Relaxed structures from a DFT study of Ga on Zn's site in ZnSe (F-43m)

They can include metastable forms and reference structures, such as a clean host or a free molecule. Learned potentials proposed many of the starting structures, and made any amorphous part.

A periodic cell (GaSe27Zn26, net moment 1 μB), relaxed in DD-RSH-CAM:
54
Lattice="-8.4998 0 8.4998 0 8.4998 8.4998 -8.4998 8.4998 0" pbc="T T T"
Zn -2.829 2.836 0.012
Zn -5.676 2.86 2.825
Zn -0.015 2.852 2.84
Zn -2.881 0.022 2.875
Se -4.249 4.259 4.246
Se -7.093 7.09 4.244
Se -9.923 9.925 4.253
Zn -5.624 0.023 5.62
Zn -8.484 2.837 5.673
Zn -2.829 2.856 5.67
Zn -11.327 5.66 5.672
Zn -5.667 5.686 5.658
Zn -8.506 8.512 5.666
Zn -2.823 8.501 5.68
Zn -5.663 11.328 5.667
Se -7.078 4.264 7.082
Se -9.916 7.084 7.082
Se -4.253 7.084 7.091
Se -12.744 9.923 7.077
Se -7.088 9.917 7.088
Se -9.912 12.768 7.086
Zn -5.657 2.853 8.484
Zn -14.146 5.661 8.484
Zn -8.502 5.676 8.5
Zn -2.862 5.654 8.507
Zn -11.331 8.511 8.494
Zn -5.669 8.511 8.504
Zn -8.502 11.347 8.498
Ga -8.472 16.889 8.53
Se -9.922 4.259 9.921
Se -12.755 7.091 9.907
Se -7.08 7.08 9.914
Se -9.912 9.916 9.915
Se -4.257 9.928 9.921
Se -15.568 9.961 9.928
Se -12.758 12.734 9.924
Se -7.09 12.771 9.908
Se -10.023 15.536 10.009
Zn -11.338 5.689 11.332
Zn -5.672 5.665 11.331
Zn -14.17 8.509 11.33
Zn -8.494 8.507 11.328
Zn -11.333 11.33 11.336
Zn -8.515 14.159 11.353
Se -7.081 9.924 12.743
Se -15.577 12.731 12.745
Se -9.91 7.09 12.751
Se -12.741 9.899 12.756
Se -9.913 12.726 12.765
Se -12.747 15.554 12.753
Zn -8.493 5.658 14.139
Se -15.49 15.54 15.48
Se -9.9 9.919 15.598
Se -12.736 12.727 15.586
